Computed properties of RbNaCdTe2 (I-4m2)

RbNaCdTe2 was built from RbNaCdS2 (I-4m2) by replacing S by Te.

The geometry is from r2SCAN (VASP, 450 eV cutoff) under symmetry constraints. Single-point runs followed with the hybrid HSE06 (VASP). Values from PBEsol (Quantum ESPRESSO) and the machine-learned potential SevenNet-0+D3(BJ) follow a separate relaxation.

Computing times, on virtual CPUs of a shared Intel Xeon server
Method | k-points | One run
r2SCAN (VASP) | 6×6×6 | not given
PBEsol (Quantum ESPRESSO) | 6×6×6 | 2 min on 4 CPUs
TPSS (VASP) | 6×6×6 | not given
HSE03 (VASP) | 4×4×4 | not given
HSE06 (VASP) | 4×4×4 | not given
SevenNet-0+D3(BJ) | n/a | under 1 s on 1 CPU
One run is the wall time to compute the 5-atom cell from scratch, at fixed geometry with those k-points, plus any analysis of its bands, orbitals and charges, which differs between methods.

Spin-orbit coupling is left out of the properties listed below, though the crystal holds Te.

data_RbNaCdTe2
_symmetry_space_group_name_H-M 'I-4m2'
_symmetry_Int_Tables_number 119
_cell_length_a 4.752
_cell_length_b 4.752
_cell_length_c 15.553
_cell_angle_alpha 90
_cell_angle_beta 90
_cell_angle_gamma 90
loop_
_atom_site_label
_atom_site_fract_x
_atom_site_fract_y
_atom_site_fract_z
Na1 0.5 0 0.25
Te1 0 0 0.3633
Rb1 0 0 0
Cd1 0 0.5 0.25

At 0 K, r2SCAN finds no imaginary vibration at the zone centre.

Property | r2SCAN | HSE06 | PBEsol | SevenNet-0+D3(BJ)
Band gap (eV) | 1.55 | 1.85 | 0.98 | n/a
Formation energy (eV/atom) | −0.978 | n/a | −0.768 | −0.800
Volume per atom (Å³) | 35.12 | n/a | 33.62 | 33.00
Bulk modulus (GPa) | n/a | n/a | 19 | 19
Harmonic-mean electron mass (m_e) | 0.187 | n/a | 0.140 | n/a
Harmonic-mean hole mass (m_e) | 0.49 | n/a | 0.30 | n/a
Shear modulus (GPa) | n/a | n/a | 8 | 8
Debye temperature from elasticity (K) | n/a | n/a | 138 | 135
Highest TO phonon at Γ (cm⁻¹) | n/a | n/a | 216 | 174

In r2SCAN the gap is direct; the valence edge is mainly Te p; the conduction edge is mainly Cd s, Te s and Te p.